Relaxed structures: BaWO4

In BaWO4, a fraction x of the W atoms was replaced by Mo. Every composition used one cell of 12 atoms with 2 of these sites, and the atoms and the lattice relaxed.

BaMoO4 (I41/a), relaxed in PBE (VASP):
{"group": "I4_1/a", "origin": 2, "cell": {"a": 5.677, "c": 13.0}, "sites": [["Ba", "4a", 0, 0.25, 0.125], ["Mo", "4b", 0, 0.25, 0.625], ["O", "16f", 0.117, 0.4835, 0.7014]]}
